Relaxed structures: GeSi2N4

Biaxial strain was applied to GeSi2N4 in the (001) plane. Positive strain is tensile. Indices refer to the conventional cell of the ordered crystal (P21/m). On the hexagonal axes of the simpler crystal in which Si and Ge aren't told apart, (001) is of the type {10-10}. The atoms and the rest of the lattice relaxed, so that the only stress is the imposed one.

GeSi2N4 (P21/m), -1.6% biaxial strain in the (001) plane, relaxed in PBE (VASP):
{"group": "P2_1/m", "cell": {"a": 7.665, "b": 2.935, "c": 7.859, "beta": 119.02}, "sites": [["Ge", "2e", 0.2309, 0.75, 0.8288], ["N", "2e", 0.041, 0.25, 0.3428], ["N", "2e", 0.3011, 0.25, 0.9851], ["N", "2e", 0.3304, 0.75, 0.3039], ["N", "2e", 0.3387, 0.75, 0.6639], ["Si", "2e", 0.1803, 0.75, 0.4138], ["Si", "2e", 0.4044, 0.25, 0.2371]]}

GeSi2N4 (P21/m), -0.8% biaxial strain in the (001) plane, relaxed in PBE (VASP):
{"group": "P2_1/m", "cell": {"a": 7.727, "b": 2.959, "c": 7.839, "beta": 119.33}, "sites": [["Ge", "2e", 0.231, 0.75, 0.828], ["N", "2e", 0.0417, 0.25, 0.3402], ["N", "2e", 0.3023, 0.25, 0.984], ["N", "2e", 0.3315, 0.75, 0.303], ["N", "2e", 0.338, 0.75, 0.6626], ["Si", "2e", 0.1802, 0.75, 0.4107], ["Si", "2e", 0.4058, 0.25, 0.2374]]}

GeSi2N4 (P21/m), +0.8% biaxial strain in the (001) plane, relaxed in PBE (VASP):
{"group": "P2_1/m", "cell": {"a": 7.8, "b": 3.006, "c": 7.827, "beta": 119.68}, "sites": [["Ge", "2e", 0.4046, 0.75, 0.2308], ["N", "2e", 0.0323, 0.75, 0.3335], ["N", "2e", 0.292, 0.75, 0.9569], ["N", "2e", 0.3225, 0.25, 0.3041], ["N", "2e", 0.3232, 0.25, 0.6631], ["Si", "2e", 0.1706, 0.25, 0.4085], ["Si", "2e", 0.2247, 0.25, 0.8201]]}

GeSi2N4 (P21/m), +1.6% biaxial strain in the (001) plane, relaxed in PBE (VASP):
{"group": "P2_1/m", "cell": {"a": 7.782, "b": 3.03, "c": 7.809, "beta": 118.99}, "sites": [["Ge", "2e", 0.4053, 0.75, 0.2305], ["N", "2e", 0.0341, 0.75, 0.3344], ["N", "2e", 0.2888, 0.75, 0.9564], ["N", "2e", 0.3225, 0.25, 0.6636], ["N", "2e", 0.3244, 0.25, 0.3048], ["Si", "2e", 0.1716, 0.25, 0.4097], ["Si", "2e", 0.2219, 0.25, 0.8201]]}

GeSi2N4 (P21/m), +1.6% biaxial strain in the (001) plane, other dimensions held, relaxed in PBE (VASP):
{"group": "P2_1/m", "cell": {"a": 7.851, "b": 3.03, "c": 7.876, "beta": 119.57}, "sites": [["Ge", "2e", 0.4045, 0.75, 0.2296], ["N", "2e", 0.0336, 0.75, 0.3338], ["N", "2e", 0.2906, 0.75, 0.9555], ["N", "2e", 0.3229, 0.25, 0.6629], ["N", "2e", 0.323, 0.25, 0.3033], ["Si", "2e", 0.1718, 0.25, 0.4084], ["Si", "2e", 0.2232, 0.25, 0.8188]]}
